Relaxed structures: MgIn2HfO6

A uniaxial stress strained MgIn2HfO6 along [11-20]. Positive strain is tensile. Indices refer to the conventional cell of the ordered crystal (P-3m1). The atoms and the rest of the lattice relaxed, so that the only stress is the imposed one.

MgIn2HfO6 (P-3m1), +0.75% uniaxial strain along [11-20], relaxed in r2SCAN:
{"group": "C2/m", "cell": {"a": 6.013, "b": 3.507, "c": 12.042, "beta": 90.12}, "sites": [["Hf", "2a", 0, 0, 0], ["In", "4i", 0.1684, 0.5, 0.2522], ["Mg", "2c", 0, 0, 0.5], ["O", "4i", 0.0032, 0, 0.1995], ["O", "4i", 0.1667, 0.5, 0.0635], ["O", "4i", 0.1676, 0.5, 0.4178]]}

MgIn2HfO6 (P-3m1), +0.75% uniaxial strain along [11-20], relaxed in PBEsol:
{"group": "C2/m", "cell": {"a": 6.005, "b": 3.502, "c": 12.023, "beta": 90.11}, "sites": [["Hf", "2a", 0, 0, 0], ["In", "4i", 0.1683, 0.5, 0.2525], ["Mg", "2c", 0, 0, 0.5], ["O", "4i", 0.0031, 0, 0.1985], ["O", "4i", 0.1666, 0.5, 0.0634], ["O", "4i", 0.1674, 0.5, 0.4185]]}

MgIn2HfO6 (P-3m1), +1.5% uniaxial strain along [11-20], relaxed in r2SCAN:
{"group": "C2/m", "cell": {"a": 5.996, "b": 3.533, "c": 12.014, "beta": 90.24}, "sites": [["Hf", "2a", 0, 0, 0], ["In", "4i", 0.1701, 0.5, 0.2518], ["Mg", "2c", 0, 0, 0.5], ["O", "4i", 0.0063, 0, 0.1993], ["O", "4i", 0.1667, 0.5, 0.0632], ["O", "4i", 0.1686, 0.5, 0.4177]]}

MgIn2HfO6 (P-3m1), +1.5% uniaxial strain along [11-20], relaxed in PBEsol:
{"group": "C2/m", "cell": {"a": 5.988, "b": 3.529, "c": 11.995, "beta": 90.23}, "sites": [["Hf", "2a", 0, 0, 0], ["In", "4i", 0.1701, 0.5, 0.2521], ["Mg", "2c", 0, 0, 0.5], ["O", "4i", 0.0063, 0, 0.1984], ["O", "4i", 0.1666, 0.5, 0.0631], ["O", "4i", 0.1682, 0.5, 0.4185]]}

MgIn2HfO6 (P-3m1), +2.25% uniaxial strain along [11-20], relaxed in r2SCAN:
{"group": "C2/m", "cell": {"a": 5.979, "b": 3.559, "c": 11.986, "beta": 90.36}, "sites": [["Hf", "2a", 0, 0, 0], ["In", "4i", 0.1718, 0.5, 0.2513], ["Mg", "2c", 0, 0, 0.5], ["O", "4i", 0.0095, 0, 0.1991], ["O", "4i", 0.1668, 0.5, 0.063], ["O", "4i", 0.1696, 0.5, 0.4176]]}

MgIn2HfO6 (P-3m1), +2.25% uniaxial strain along [11-20], relaxed in PBEsol:
{"group": "C2/m", "cell": {"a": 5.972, "b": 3.555, "c": 11.967, "beta": 90.34}, "sites": [["Hf", "2a", 0, 0, 0], ["In", "4i", 0.1718, 0.5, 0.2517], ["Mg", "2c", 0, 0, 0.5], ["O", "4i", 0.0095, 0, 0.1982], ["O", "4i", 0.1666, 0.5, 0.0629], ["O", "4i", 0.1689, 0.5, 0.4184]]}

MgIn2HfO6 (P-3m1), +2.25% uniaxial strain along [11-20], other dimensions held, relaxed in r2SCAN:
{"group": "C2/m", "cell": {"a": 6.029, "b": 3.559, "c": 12.072, "beta": 90.0}, "sites": [["Hf", "2a", 0, 0, 0], ["In", "4i", 0.1687, 0.5, 0.7491], ["Mg", "2c", 0, 0, 0.5], ["O", "4i", 0.0057, 0, 0.8011], ["O", "4i", 0.1664, 0.5, 0.9374], ["O", "4i", 0.1697, 0.5, 0.5833]]}

MgIn2HfO6 (P-3m1), +2.25% uniaxial strain along [11-20], other dimensions held, relaxed in PBEsol:
{"group": "C2/m", "cell": {"a": 6.021, "b": 3.555, "c": 12.053, "beta": 90.0}, "sites": [["Hf", "2a", 0, 0, 0], ["In", "4i", 0.1688, 0.5, 0.7488], ["Mg", "2c", 0, 0, 0.5], ["O", "4i", 0.0057, 0, 0.802], ["O", "4i", 0.1662, 0.5, 0.9375], ["O", "4i", 0.1692, 0.5, 0.5826]]}
